Relaxed structures: Sn3SiGe2

The amount of As in Sn3SiGe2 was varied, by putting it in place of one Ge atom (next to 2 Ge and 2 Sn) in cells of 30 and 12 atoms. In each cell the atoms and the lattice relaxed.

Sn3SiGe2 (Imm2), relaxed in vdW-DF-cx (VASP):
{"group": "Imm2", "cell": {"a": 4.292, "b": 4.322, "c": 18.431}, "sites": [["Ge", "2a", 0, 0, 0.6787], ["Ge", "2b", 0, 0.5, 0.7522], ["Si", "2a", 0, 0, 0.3228], ["Sn", "2a", 0, 0, 0.9992], ["Sn", "2b", 0, 0.5, 0.094], ["Sn", "2b", 0, 0.5, 0.4031]]}

As substituting for Ge (next to 2 Ge and 2 Sn) in Sn3SiGe2 (Imm2), 10% As, relaxed in PBEsol (Quantum ESPRESSO):
30
Lattice="4.3212 8.5602 0 8.6423 -4.28 0 -2.1605 6.4201 -9.1056" pbc="T T T"
Sn -2.139 6.409 -9.088
Sn 2.161 6.42 -9.096
Sn 6.46 6.431 -9.088
Sn 2.184 10.726 -9.079
Sn 6.459 10.675 -9.079
Sn 2.165 4.279 -7.342
Sn 6.482 4.28 -7.331
Sn 6.48 8.547 -7.305
Sn 2.156 8.561 -7.342
Sn 2.163 12.854 -7.305
Si 0.015 4.27 -5.864
Si 4.317 4.273 -5.869
Si 8.647 4.288 -5.869
Si 4.306 8.57 -5.864
Si 8.642 8.56 -5.856
Ge 4.317 2.139 -4.602
Ge 8.589 2.138 -4.612
Ge 4.374 6.422 -4.612
Ge 8.646 6.421 -4.602
Ge 4.321 10.7 -4.596
Ge 6.456 2.128 -3.26
Ge 2.159 2.154 -3.292
As 2.161 6.42 -3.269
Ge 6.508 6.433 -3.26
Ge 10.805 6.407 -3.292
Sn 2.169 0.024 -1.731
Sn 6.473 -0.024 -1.731
Sn 2.163 4.256 -1.691
Sn 6.482 4.28 -1.734
Sn 10.8 4.304 -1.691

As substituting for Ge (next to 2 Ge and 2 Sn) in Sn3SiGe2 (Imm2), 10% As, relaxed in vdW-DF-cx (VASP):
30
Lattice="4.3509 8.6124 0 8.7021 -4.3063 0 -2.1756 6.4594 -9.1737" pbc="T T T"
Sn -2.155 6.447 -9.157
Sn 2.175 6.459 -9.162
Sn 6.506 6.471 -9.157
Sn 6.502 10.738 -9.147
Sn 2.199 10.793 -9.147
Sn 2.181 4.304 -7.406
Sn 6.526 4.306 -7.396
Sn 2.17 8.614 -7.406
Sn 6.522 8.599 -7.367
Sn 2.179 12.932 -7.367
Si 0.017 4.295 -5.915
Si 4.347 4.299 -5.922
Si 8.706 4.314 -5.922
Si 4.334 8.624 -5.915
Si 8.702 8.612 -5.909
Ge 4.35 2.153 -4.638
Ge 8.653 2.151 -4.647
Ge 4.4 6.461 -4.647
Ge 8.702 6.459 -4.638
Ge 4.351 10.766 -4.629
Ge 6.504 2.139 -3.274
Ge 2.176 2.17 -3.308
Ge 10.877 6.442 -3.308
As 2.175 6.459 -3.288
Ge 6.549 6.473 -3.274
Sn 2.185 0.027 -1.732
Sn 6.518 -0.027 -1.732
Sn 2.179 4.287 -1.695
Sn 6.526 4.306 -1.737
Sn 10.874 4.325 -1.695

As substituting for Ge (next to 2 Ge and 2 Sn) in Sn3SiGe2 (Imm2), 25% As, relaxed in PBEsol (Quantum ESPRESSO):
12
Lattice="4.4254 4.2615 0 4.4239 -4.2599 0 2.2127 2.1308 -8.9575" pbc="T T T"
Sn 2.213 2.131 -8.947
Sn 6.626 0.009 -7.177
Sn 6.649 4.254 -7.177
Si 4.425 0.001 -5.757
Si 4.425 4.262 -5.775
Ge 4.466 2.136 -4.505
Ge 8.809 2.127 -4.505
As 2.213 2.131 -3.267
Ge 6.637 2.132 -3.275
Sn 2.208 -0.026 -1.68
Sn 6.641 0.027 -1.68
Sn 4.425 0.001 0

As substituting for Ge (next to 2 Ge and 2 Sn) in Sn3SiGe2 (Imm2), 25% As, relaxed in vdW-DF-cx (VASP):
12
Lattice="4.4653 4.284 0 4.4635 -4.282 0 2.2326 2.142 -9.0107" pbc="T T T"
Sn 2.233 2.142 -9.001
Sn 6.683 0.01 -7.224
Sn 6.711 4.276 -7.224
Si 4.464 0.001 -5.798
Si 4.465 4.284 -5.822
Ge 4.502 2.148 -4.531
Ge 8.892 2.138 -4.531
As 2.233 2.142 -3.284
Ge 6.697 2.143 -3.289
Sn 2.229 -0.021 -1.68
Sn 6.7 0.023 -1.68
Sn 4.464 0.001 -0.002
